Relaxed structures: Ta2Li

Hydrostatic pressure was applied to Ta2Li. The atoms and the lattice relaxed at each pressure.

Ta2Li (P21/m), relaxed in LDA (GPAW):
{"group": "P2_1/m", "cell": {"a": 2.658, "b": 4.67, "c": 8.15, "beta": 90.43}, "sites": [["Li", "2e", 0.376, 0.25, 0.9204], ["Ta", "2e", 0.0353, 0.75, 0.7387], ["Ta", "2e", 0.3458, 0.75, 0.4156]]}

Ta2Li (P21/m), relaxed in r2SCAN+SOC (our DFT code):
{"group": "P2_1/m", "cell": {"a": 2.693, "b": 4.729, "c": 8.453, "beta": 91.01}, "sites": [["Li", "2e", 0.3758, 0.25, 0.0789], ["Ta", "2e", 0.0523, 0.75, 0.2657], ["Ta", "2e", 0.3608, 0.75, 0.5855]]}

Ta2Li (P21/m), relaxed in MS-PBEl (VASP):
{"group": "P2_1/m", "cell": {"a": 2.687, "b": 4.731, "c": 8.359, "beta": 90.39}, "sites": [["Li", "2e", 0.3186, 0.25, 0.0758], ["Ta", "2e", 0.0532, 0.75, 0.2685], ["Ta", "2e", 0.3566, 0.75, 0.5858]]}

Ta2Li (P21/m), at 5 GPa, relaxed in r2SCAN (our DFT code):
{"group": "P2_1/m", "cell": {"a": 2.663, "b": 4.704, "c": 8.036, "beta": 91.33}, "sites": [["Li", "2e", 0.3843, 0.25, 0.9185], ["Ta", "2e", 0.0401, 0.75, 0.7471], ["Ta", "2e", 0.3406, 0.75, 0.4152]]}

Ta2Li (P21/m), at 5 GPa, relaxed in PBEsol (our DFT code):
{"group": "P2_1/m", "cell": {"a": 2.657, "b": 4.654, "c": 7.945, "beta": 91.56}, "sites": [["Li", "2e", 0.389, 0.25, 0.9185], ["Ta", "2e", 0.0315, 0.75, 0.7487], ["Ta", "2e", 0.3367, 0.75, 0.4157]]}

Ta2Li (P21/m), at 5 GPa, relaxed in r2SCAN+SOC (our DFT code):
{"group": "P2_1/m", "cell": {"a": 2.67, "b": 4.691, "c": 8.046, "beta": 91.02}, "sites": [["Li", "2e", 0.3819, 0.25, 0.9193], ["Ta", "2e", 0.0446, 0.75, 0.7462], ["Ta", "2e", 0.3442, 0.75, 0.4147]]}

Ta2Li (P21/m), at 5 GPa, relaxed in MS-PBEl (VASP):
{"group": "P2_1/m", "cell": {"a": 2.663, "b": 4.674, "c": 8.004, "beta": 91.42}, "sites": [["Li", "2e", 0.376, 0.25, 0.9175], ["Ta", "2e", 0.0308, 0.75, 0.7452], ["Ta", "2e", 0.3373, 0.75, 0.4164]]}

Ta2Li (P21/m), at 5 GPa, relaxed in HSE06 (our DFT code):
{"group": "P2_1/m", "cell": {"a": 2.653, "b": 4.729, "c": 8.028, "beta": 91.55}, "sites": [["Li", "2e", 0.3859, 0.25, 0.9179], ["Ta", "2e", 0.0424, 0.75, 0.7478], ["Ta", "2e", 0.3402, 0.75, 0.4155]]}

Ta2Li (P21/m), at 5 GPa, relaxed in LDA (SIESTA):
{"group": "P2_1/m", "cell": {"a": 2.63, "b": 4.602, "c": 7.846, "beta": 91.67}, "sites": [["Li", "2e", 0.3856, 0.25, 0.9186], ["Ta", "2e", 0.0264, 0.75, 0.7505], ["Ta", "2e", 0.3356, 0.75, 0.4152]]}

Ta2Li (P21/m), at 10 GPa, relaxed in r2SCAN (our DFT code):
{"group": "P2_1/m", "cell": {"a": 2.642, "b": 4.649, "c": 7.814, "beta": 92.16}, "sites": [["Li", "2e", 0.3919, 0.25, 0.9167], ["Ta", "2e", 0.0342, 0.75, 0.7554], ["Ta", "2e", 0.3347, 0.75, 0.415]]}

Ta2Li (P21/m), at 10 GPa, relaxed in PBEsol (our DFT code):
{"group": "P2_1/m", "cell": {"a": 2.636, "b": 4.585, "c": 7.764, "beta": 92.08}, "sites": [["Li", "2e", 0.3965, 0.25, 0.9175], ["Ta", "2e", 0.0284, 0.75, 0.7564], ["Ta", "2e", 0.3341, 0.75, 0.4148]]}

Ta2Li (P21/m), at 10 GPa, relaxed in r2SCAN+SOC (our DFT code):
{"group": "P2_1/m", "cell": {"a": 2.65, "b": 4.639, "c": 7.804, "beta": 92.05}, "sites": [["Li", "2e", 0.3916, 0.25, 0.9169], ["Ta", "2e", 0.0364, 0.75, 0.7552], ["Ta", "2e", 0.3357, 0.75, 0.4149]]}

Ta2Li (P21/m), at 10 GPa, relaxed in HSE06 (our DFT code):
{"group": "P2_1/m", "cell": {"a": 2.633, "b": 4.684, "c": 7.789, "beta": 92.53}, "sites": [["Li", "2e", 0.3939, 0.25, 0.9156], ["Ta", "2e", 0.034, 0.75, 0.7561], ["Ta", "2e", 0.3329, 0.75, 0.4158]]}

Ta2Li (P21/m), at 10 GPa, relaxed in LDA (SIESTA):
{"group": "P2_1/m", "cell": {"a": 2.613, "b": 4.533, "c": 7.679, "beta": 92.22}, "sites": [["Li", "2e", 0.3937, 0.25, 0.9174], ["Ta", "2e", 0.0235, 0.75, 0.7582], ["Ta", "2e", 0.3335, 0.75, 0.4144]]}

Ta2Li (P21/m), at 15 GPa, relaxed in r2SCAN (our DFT code):
{"group": "P2_1/m", "cell": {"a": 2.624, "b": 4.585, "c": 7.665, "beta": 92.59}, "sites": [["Li", "2e", 0.398, 0.25, 0.9155], ["Ta", "2e", 0.0315, 0.75, 0.7621], ["Ta", "2e", 0.3327, 0.75, 0.4143]]}

Ta2Li (P21/m), at 15 GPa, relaxed in PBEsol (our DFT code):
{"group": "P2_1/m", "cell": {"a": 2.62, "b": 4.52, "c": 7.618, "beta": 92.47}, "sites": [["Li", "2e", 0.4026, 0.25, 0.9163], ["Ta", "2e", 0.0264, 0.75, 0.763], ["Ta", "2e", 0.3326, 0.75, 0.414]]}

Ta2Li (P21/m), at 15 GPa, relaxed in r2SCAN+SOC (our DFT code):
{"group": "P2_1/m", "cell": {"a": 2.632, "b": 4.578, "c": 7.645, "beta": 92.52}, "sites": [["Li", "2e", 0.3979, 0.25, 0.9154], ["Ta", "2e", 0.0332, 0.75, 0.7621], ["Ta", "2e", 0.3328, 0.75, 0.4144]]}

Ta2Li (P21/m), at 15 GPa, relaxed in HSE06 (our DFT code):
{"group": "P2_1/m", "cell": {"a": 2.617, "b": 4.634, "c": 7.616, "beta": 93.11}, "sites": [["Li", "2e", 0.3971, 0.25, 0.914], ["Ta", "2e", 0.0309, 0.75, 0.7625], ["Ta", "2e", 0.3302, 0.75, 0.4154]]}

Ta2Li (P21/m), at 15 GPa, relaxed in LDA (SIESTA):
{"group": "P2_1/m", "cell": {"a": 2.598, "b": 4.471, "c": 7.552, "beta": 92.61}, "sites": [["Li", "2e", 0.4008, 0.25, 0.9163], ["Ta", "2e", 0.0224, 0.75, 0.7645], ["Ta", "2e", 0.3322, 0.75, 0.4136]]}

Ta2Li (P21/m), at 20 GPa, relaxed in r2SCAN (our DFT code):
{"group": "P2_1/m", "cell": {"a": 2.611, "b": 4.52, "c": 7.541, "beta": 92.95}, "sites": [["Li", "2e", 0.4036, 0.25, 0.9141], ["Ta", "2e", 0.0293, 0.75, 0.7683], ["Ta", "2e", 0.3313, 0.75, 0.4136]]}

Ta2Li (P21/m), at 20 GPa, relaxed in PBEsol (our DFT code):
{"group": "P2_1/m", "cell": {"a": 2.609, "b": 4.459, "c": 7.493, "beta": 92.77}, "sites": [["Li", "2e", 0.4078, 0.25, 0.915], ["Ta", "2e", 0.0249, 0.75, 0.7687], ["Ta", "2e", 0.3313, 0.75, 0.4133]]}

Ta2Li (P21/m), at 20 GPa, relaxed in LDA (GPAW):
{"group": "P2_1/m", "cell": {"a": 2.59, "b": 4.414, "c": 7.458, "beta": 92.8}, "sites": [["Li", "2e", 0.4101, 0.25, 0.9155], ["Ta", "2e", 0.022, 0.75, 0.7685], ["Ta", "2e", 0.331, 0.75, 0.4133]]}

Ta2Li (P21/m), at 20 GPa, relaxed in r2SCAN+SOC (our DFT code):
{"group": "P2_1/m", "cell": {"a": 2.618, "b": 4.515, "c": 7.519, "beta": 92.86}, "sites": [["Li", "2e", 0.4038, 0.25, 0.914], ["Ta", "2e", 0.0307, 0.75, 0.7683], ["Ta", "2e", 0.331, 0.75, 0.4137]]}

Ta2Li (P21/m), at 20 GPa, relaxed in MS-PBEl (VASP):
{"group": "P2_1/m", "cell": {"a": 2.609, "b": 4.482, "c": 7.529, "beta": 92.57}, "sites": [["Li", "2e", 0.4039, 0.25, 0.9158], ["Ta", "2e", 0.0251, 0.75, 0.7655], ["Ta", "2e", 0.332, 0.75, 0.4137]]}

Ta2Li (P21/m), at 20 GPa, relaxed in HSE06 (our DFT code):
{"group": "P2_1/m", "cell": {"a": 2.603, "b": 4.581, "c": 7.488, "beta": 93.37}, "sites": [["Li", "2e", 0.4002, 0.25, 0.9126], ["Ta", "2e", 0.0296, 0.75, 0.768], ["Ta", "2e", 0.3287, 0.75, 0.4148]]}
